Relaxed structures: MgZn2O3

One point defect at a time was put into MgZn2O3: O vacancy (site 5 of 6); O interstitial. The perfect cell has 36 atoms. Its lattice was held, and the atoms relaxed.

A neutral O interstitial in MgZn2O3 (P3m1), 36-atom cell, relaxed in PBEsol (VASP):
37
Lattice="0 5.6369 0 -4.8817 -2.8184 0 0 0 15.5199" pbc="T T T"
O -4.824 0.923 1.901
O -1.612 0.997 1.901
O -3.177 -1.834 2.001
Zn -4.834 -2.791 2.298
Zn -3.196 0.062 2.61
Zn -1.544 2.838 2.61
O -0.518 -0.299 4.176
O -3.231 0.083 4.58
O -1.544 2.797 4.58
Mg -4.828 0.904 5.244
Mg -1.631 1.004 5.244
Mg -2.949 -1.703 5.251
O -4.602 -2.657 5.372
O -3.133 -1.809 7.224
O -4.859 0.895 7.216
O -1.654 0.982 7.216
Mg -4.834 -2.791 7.626
Mg -3.227 0.033 7.857
Mg -1.585 2.826 7.857
O -4.837 -2.793 9.653
O -3.214 0.029 9.818
O -1.582 2.839 9.818
Zn -3.241 -1.871 10.343
Zn -1.551 0.942 10.355
Zn -4.841 1.004 10.355
O -3.226 -1.863 12.323
O -4.836 0.987 12.339
O -1.563 0.956 12.339
Zn -3.208 0.02 12.877
Zn -1.587 2.848 12.877
Zn -4.829 -2.788 12.968
O -3.204 0.013 14.862
O -1.591 2.856 14.862
O -4.823 -2.785 14.956
Zn -4.831 0.932 15.447
Zn -1.609 0.987 15.447
Zn -3.177 -1.834 15.513
